Relaxed structures: In2O3

In In2O3, a fraction x of the In atoms was replaced by Al. Every composition used one cell of 20 atoms with 8 of these sites, and the atoms and the lattice relaxed.

Al5In3O12 (P1), relaxed in PBEsol (VASP):
20
Lattice="-0.0429 -0.0229 -7.3589 -0.0467 5.0173 0.0157 5.1737 -0.0472 0.03" pbc="T T T"
O 1.402 0.206 -7.119
O 3.959 4.708 -7.005
Al 5.083 1.178 -6.527
Al 2.433 3.732 -6.515
O 0.776 2.851 -6.302
O 3.306 2.083 -6.009
O 0.406 0.707 -4.806
In 4.828 3.642 -4.699
O 2.765 4.459 -4.745
Al 2.304 1.242 -4.494
O 1.141 2.684 -3.511
O 3.613 2.124 -3.437
Al 0.022 1.233 -2.969
Al 2.578 3.73 -2.932
O 1.694 0.339 -2.622
O 4.243 4.586 -2.574
O 4.89 1.729 -1.11
O 2.322 3.214 -1.117
In 2.82 1.172 -1.004
In 0.213 3.833 -0.995

Al3InO6 (Pc), relaxed in PBEsol (VASP):
{"group": "Pc", "cell": {"a": 4.96, "b": 5.107, "c": 8.767, "beta": 124.01}, "sites": [["Al", "2a", 0.1448, 0.2306, 0.3942], ["Al", "2a", 0.3539, 0.2049, 0.1087], ["Al", "2a", 0.6469, 0.2658, 0.8956], ["In", "2a", 0.8944, 0.296, 0.6365], ["O", "2a", 0.0383, 0.4682, 0.9726], ["O", "2a", 0.2842, 0.1032, 0.8675], ["O", "2a", 0.4181, 0.3858, 0.3285], ["O", "2a", 0.511, 0.1646, 0.6573], ["O", "2a", 0.7582, 0.3072, 0.1525], ["O", "2a", 0.9499, 0.0068, 0.4867]]}
